Relaxed structures: Cd2MgZnS2Se2

A uniaxial stress strained Cd2MgZnS2Se2 along [010]. Positive strain is tensile. Indices refer to the conventional cell of the ordered crystal (Fmm2). The atoms and the rest of the lattice relaxed, so that the only stress is the imposed one.

Cd2MgZnS2Se2 (Fmm2), -0.8% uniaxial strain along [010], relaxed in PBE (VASP):
{"group": "Fmm2", "cell": {"a": 8.294, "b": 8.295, "c": 11.841}, "sites": [["Cd", "8b", 0.25, 0.25, 0.256], ["Mg", "4a", 0, 0, 0.9927], ["S", "8d", 0.2422, 0, 0.3846], ["Se", "8c", 0, 0.2434, 0.6159], ["Zn", "4a", 0, 0, 0.4941]]}

Cd2MgZnS2Se2 (Fmm2), -1.6% uniaxial strain along [010], relaxed in PBE (VASP):
{"group": "Fmm2", "cell": {"a": 8.228, "b": 8.293, "c": 11.904}, "sites": [["Cd", "8b", 0.25, 0.25, 0.2444], ["Mg", "4a", 0, 0, 0.0077], ["S", "8c", 0, 0.2421, 0.615], ["Se", "8d", 0.2436, 0, 0.3836], ["Zn", "4a", 0, 0, 0.5061]]}

Cd2MgZnS2Se2 (Fmm2), -2.4% uniaxial strain along [010], relaxed in PBE (VASP):
{"group": "Fmm2", "cell": {"a": 8.161, "b": 8.293, "c": 11.966}, "sites": [["Cd", "8b", 0.25, 0.25, 0.2449], ["Mg", "4a", 0, 0, 0.0082], ["S", "8c", 0, 0.242, 0.6147], ["Se", "8d", 0.2438, 0, 0.3832], ["Zn", "4a", 0, 0, 0.5062]]}

Cd2MgZnS2Se2 (Fmm2), -2.4% uniaxial strain along [010], other dimensions held, relaxed in PBE (VASP):
{"group": "Fmm2", "cell": {"a": 8.161, "b": 8.294, "c": 11.776}, "sites": [["Cd", "8b", 0.25, 0.25, 0.2448], ["Mg", "4a", 0, 0, 0.0086], ["S", "8c", 0, 0.242, 0.6144], ["Se", "8d", 0.244, 0, 0.3834], ["Zn", "4a", 0, 0, 0.5063]]}
